Relaxed structures: Ga2AlP3

One point defect at a time was put into Ga2AlP3: Al vacancy; Ga-on-Al antisite; O interstitial. The perfect cell has 30 atoms. Its lattice was held, and the atoms relaxed.

A neutral Ga-on-Al antisite in Ga2AlP3 (I-4m2), 30-atom cell, relaxed in PBEsol (VASP):
{"group": "I-4", "cell": {"a": 8.62, "c": 16.334}, "sites": [["Al", "8g", 0.1003, 0.2, 0.2501], ["Ga", "2d", 0, 0.5, 0.75], ["Ga", "4f", 0, 0.5, 0.083], ["Ga", "8g", 0.0998, 0.2002, 0.9169], ["Ga", "8g", 0.0998, 0.2003, 0.5831], ["P", "2a", 0, 0, 0], ["P", "4e", 0, 0, 0.3337], ["P", "8g", 0.0997, 0.7002, 0.1663], ["P", "8g", 0.0998, 0.6994, 0.8335], ["P", "8g", 0.1002, 0.7, 0.4999]]}

A neutral O interstitial in Ga2AlP3 (I-4m2), 30-atom cell, relaxed in PBEsol (VASP):
31
Lattice="3.855 7.71 0 7.71 -3.855 0 1.9275 -5.7825 -8.1671" pbc="T T T"
Al 7.656 -3.848 -8.154
Al 7.674 -7.671 -8.14
Al 7.659 -0.066 -8.147
Al 11.526 -3.565 -7.889
P 9.614 -7.67 -6.799
P 5.703 -3.852 -6.835
P 9.588 0.017 -6.786
P 9.518 -3.755 -6.711
P 5.817 0.092 -6.695
Ga 5.697 -1.924 -5.477
Ga 5.728 -5.756 -5.443
Ga 9.609 -5.733 -5.44
Ga 9.544 -1.864 -5.374
Ga 5.804 2.006 -5.384
P 7.66 -5.792 -4.103
P 7.597 -1.957 -4.089
P 3.814 -1.934 -4.077
P 3.828 1.894 -4.119
P 7.699 1.964 -4.025
Ga 7.605 -0.033 -2.782
Ga 3.836 3.811 -2.808
Ga 7.654 -3.884 -2.729
Ga 3.833 -0.01 -2.73
Ga 7.665 3.88 -2.675
P 9.584 -0.381 -1.586
P 1.885 -0.155 -1.413
P 5.706 3.827 -1.368
P 5.743 0.02 -1.348
P 9.603 3.912 -1.34
O 9.61 0.623 -0.348
Al 1.865 1.716 -0.039
